Computed properties of CsTaF3 (Pm-3m)

This crystal was built from CsVF3 (Pm-3m) by replacing V by Ta.

r2SCAN: meta-GGA DFT (our DFT code), gave the structure
HSE06: hybrid DFT (our DFT code), relaxed for itself
PBEsol: plane-wave DFT (GPAW), relaxed for itself

Computing times, on virtual CPUs of a shared AMD EPYC server
Method | k-points | One run
r2SCAN (our DFT code) | 7×7×7 | 26 s on 1 CPU
r2SCAN (VASP) | 7×7×7 | not given
PBEsol (GPAW) | 7×7×7 | not given
r2SCAN+D3(BJ) (our DFT code) | 7×7×7 | 73 s on 1 CPU
HISS (our DFT code) | 7×7×7 | 47 s on 8 CPUs
HSE06 (our DFT code) | 7×7×7 | 61 s on 8 CPUs
One run is the wall time to compute the 10-atom cell from scratch, at fixed geometry with those k-points, plus any analysis of its bands, orbitals and charges, which differs between methods.

A machine-learned potential finds that this structure, once disturbed, distorts and gains at least 14 meV per atom. HSE06 tends to make a metal's bands too wide and its moments too large, so a GGA is often nearer to measurement. The density of states is a broadened average over interpolated bands, and can be 20% or more from the value at the Fermi level itself. A review of the runs doubts the band gap and density of states, as a missing or small moment may come from starting with too little spin, or none.

The crystal is cubic (Pm-3m). Its 10-atom cell in JSON:
{"lattice_angstrom": [[0.0, 4.3541, -4.3541], [-4.3541, -4.3541, 0.0], [0.0, 4.3541, 4.3541]], "species": ["F", "F", "F", "F", "F", "F", "Ta", "Ta", "Cs", "Cs"], "fractional": [[0.0, 0.0, 0.5], [0.5, 0.5, 0.0], [0.0, 0.5, 0.0], [0.5, 0.0, 0.0], [0.0, 0.5, 0.5], [0.5, 0.5, 0.5], [0.75, 0.5, 0.25], [0.25, 0.5, 0.75], [0.0, 0.0, 0.0], [0.5, 0.0, 0.5]]}

At 0 K, r2SCAN finds it unstable, with imaginary vibration at the zone centre (down to 141i cm⁻¹), though GAM in the program VASP finds no imaginary vibration at the zone centre.

Method | Formation energy (eV/atom) | Volume per atom (Å³) | Density of states within 0.4 eV of E_F (states/eV per atom)
r2SCAN | −2.019 | 16.51 | 0.91
HSE06 | −1.762 | 16.55 | 0.77
PBEsol | −1.830 | 16.16 | 0.89

It has no band gap in r2SCAN, and the states at the Fermi level are mainly Ta d. It has none in HSE06 either. GAM in the program VASP disagrees on the volume per atom, giving 17.77 Å³.